Relaxed structures: SnC

In SnC, one C atom in 12 (site 1 of 3) was replaced by B, N or O. All runs used one cell of 24 atoms, in which the atoms and the lattice relaxed.

B substituting for C (site 1 of 3) in SnC (P3m1), 1 in 12, relaxed in PBE:
{"group": "P3m1", "cell": {"a": 7.19, "c": 9.149}, "sites": [["B", "1a", 0, 0, 0.0619], ["C", "1a", 0, 0, 0.235], ["C", "1c", "2/3", "1/3", 0.5515], ["C", "3d", 0.1674, 0.3348, 0.5571], ["C", "3d", 0.5002, 0.0003, 0.054], ["C", "3d", 0.5002, 0.0004, 0.2204], ["Sn", "1b", "1/3", "2/3", 0.6425], ["Sn", "1b", "1/3", "2/3", 0.9591], ["Sn", "1c", "2/3", "1/3", 0.3129], ["Sn", "3d", 0.1672, 0.3343, 0.3171], ["Sn", "3d", 0.3335, 0.1667, 0.9568], ["Sn", "3d", 0.3357, 0.1678, 0.6404]]}

N substituting for C (site 1 of 3) in SnC (P3m1), 1 in 12, relaxed in PBE:
{"group": "P3m1", "cell": {"a": 7.178, "c": 9.124}, "sites": [["C", "1a", 0, 0, 0.2271], ["C", "1c", "2/3", "1/3", 0.5542], ["C", "3d", 0.0002, 0.5001, 0.2249], ["C", "3d", 0.0015, 0.5008, 0.0547], ["C", "3d", 0.1666, 0.3332, 0.5565], ["N", "1a", 0, 0, 0.0595], ["Sn", "1b", "1/3", "2/3", 0.6411], ["Sn", "1b", "1/3", "2/3", 0.9589], ["Sn", "1c", "2/3", "1/3", 0.3139], ["Sn", "3d", 0.1668, 0.3336, 0.3148], ["Sn", "3d", 0.334, 0.167, 0.6398], ["Sn", "3d", 0.3378, 0.1689, 0.9578]]}

O substituting for C (site 1 of 3) in SnC (P3m1), 1 in 12, relaxed in PBE:
{"group": "P3m1", "cell": {"a": 7.175, "c": 9.246}, "sites": [["C", "1a", 0, 0, 0.2471], ["C", "1c", "2/3", "1/3", 0.5427], ["C", "3d", 0.0001, 0.5001, 0.2205], ["C", "3d", 0.003, 0.5015, 0.0544], ["C", "3d", 0.1682, 0.3364, 0.5575], ["O", "1a", 0, 0, 0.0899], ["Sn", "1b", "1/3", "2/3", 0.6448], ["Sn", "1b", "1/3", "2/3", 0.959], ["Sn", "1c", "2/3", "1/3", 0.3077], ["Sn", "3d", 0.1688, 0.3376, 0.3182], ["Sn", "3d", 0.3388, 0.1694, 0.635], ["Sn", "3d", 0.3447, 0.1723, 0.9506]]}
